Relaxed structures: TiC

Films of TiC with (110) faces were cut to different thicknesses. Each has the bulk's composition, and bare surfaces. The in-plane lattice was held at the bulk's, and all atoms relaxed.

The (110) surface of TiC (Fm-3m), 4.6 Å film, relaxed in PBEsol (GPAW):
6
Lattice="3.0391 0 0 0 4.2979 0 0 0 16.0359" pbc="T T F"
C 1.52 2.149 6.495
Ti 1.52 0 6.604
C 0 0 8.018
Ti 0 2.149 8.018
Ti 1.52 0 9.432
C 1.52 2.149 9.541

The (110) surface of TiC (Fm-3m), 6.1 Å film, relaxed in PBEsol (GPAW):
8
Lattice="3.0391 0 0 0 4.2979 0 0 0 17.5539" pbc="T T F"
Ti 1.52 0 6.645
C 1.52 2.149 6.559
C 0 0 7.948
Ti 0 2.149 7.927
Ti 1.52 0 9.627
C 1.52 2.149 9.606
Ti 0 2.149 10.909
C 0 0 10.995

The (110) surface of TiC (Fm-3m), 7.6 Å film, relaxed in PBEsol (GPAW):
10
Lattice="3.0391 0 0 0 4.2979 0 0 0 19.0719" pbc="T T F"
C 1.52 2.149 6.49
Ti 1.52 0 6.621
C 0 0 7.973
Ti 0 2.149 7.996
Ti 1.52 0 9.536
C 1.52 2.149 9.536
C 0 0 11.099
Ti 0 2.149 11.076
Ti 1.52 0 12.451
C 1.52 2.149 12.582

The (110) surface of TiC (Fm-3m), 9.1 Å film, relaxed in PBEsol (GPAW):
12
Lattice="3.0391 0 0 0 4.2979 0 0 0 20.5898" pbc="T T F"
C 1.52 2.149 6.516
Ti 1.52 0 6.637
C 0 0 7.965
Ti 0 2.149 7.977
C 1.52 2.149 9.548
Ti 1.52 0 9.581
C 0 0 11.042
Ti 0 2.149 11.008
Ti 1.52 0 12.613
C 1.52 2.149 12.625
Ti 0 2.149 13.953
C 0 0 14.074
